Relaxed structures: Sr2RuNbO6

Biaxial strain was applied to Sr2RuNbO6 in the (001) plane. Positive strain is tensile. The atoms and the rest of the lattice relaxed, so that the only stress is the imposed one.

Sr2RuNbO6 (I4/m), spin-polarized, relaxed in PBE (VASP):
{"group": "I4/m", "cell": {"a": 5.646, "c": 8.043}, "sites": [["Nb", "2a", 0, 0, 0], ["O", "4e", 0, 0, 0.2478], ["O", "8h", 0.2181, 0.7225, 0], ["Ru", "2b", 0, 0, 0.5], ["Sr", "4d", 0, 0.5, 0.25]]}

Sr2RuNbO6 (I4/m), +0.75% biaxial strain in the (001) plane, spin-polarized, relaxed in PBE (VASP):
{"group": "I4/m", "cell": {"a": 5.688, "c": 8.003}, "sites": [["Nb", "2a", 0, 0, 0], ["O", "4e", 0, 0, 0.2478], ["O", "8h", 0.2214, 0.7262, 0], ["Ru", "2b", 0, 0, 0.5], ["Sr", "4d", 0, 0.5, 0.25]]}

Sr2RuNbO6 (I4/m), +1.5% biaxial strain in the (001) plane, spin-polarized, relaxed in PBE (VASP):
{"group": "I4/m", "cell": {"a": 5.731, "c": 7.966}, "sites": [["Nb", "2a", 0, 0, 0], ["O", "4e", 0, 0, 0.2479], ["O", "8h", 0.2243, 0.7294, 0], ["Ru", "2b", 0, 0, 0.5], ["Sr", "4d", 0, 0.5, 0.25]]}

Sr2RuNbO6 (I4/m), +2.25% biaxial strain in the (001) plane, spin-polarized, relaxed in PBE (VASP):
{"group": "I4/m", "cell": {"a": 5.773, "c": 7.932}, "sites": [["Nb", "2a", 0, 0, 0], ["O", "4e", 0, 0, 0.248], ["O", "8h", 0.2267, 0.7323, 0], ["Ru", "2b", 0, 0, 0.5], ["Sr", "4d", 0, 0.5, 0.25]]}

Sr2RuNbO6 (I4/m), +2.25% biaxial strain in the (001) plane, other dimensions held, spin-polarized, relaxed in PBE (VASP):
{"group": "I4/m", "cell": {"a": 5.773, "c": 8.043}, "sites": [["Nb", "2a", 0, 0, 0], ["O", "4e", 0, 0, 0.2475], ["O", "8h", 0.2252, 0.7312, 0], ["Ru", "2b", 0, 0, 0.5], ["Sr", "4d", 0, 0.5, 0.25]]}
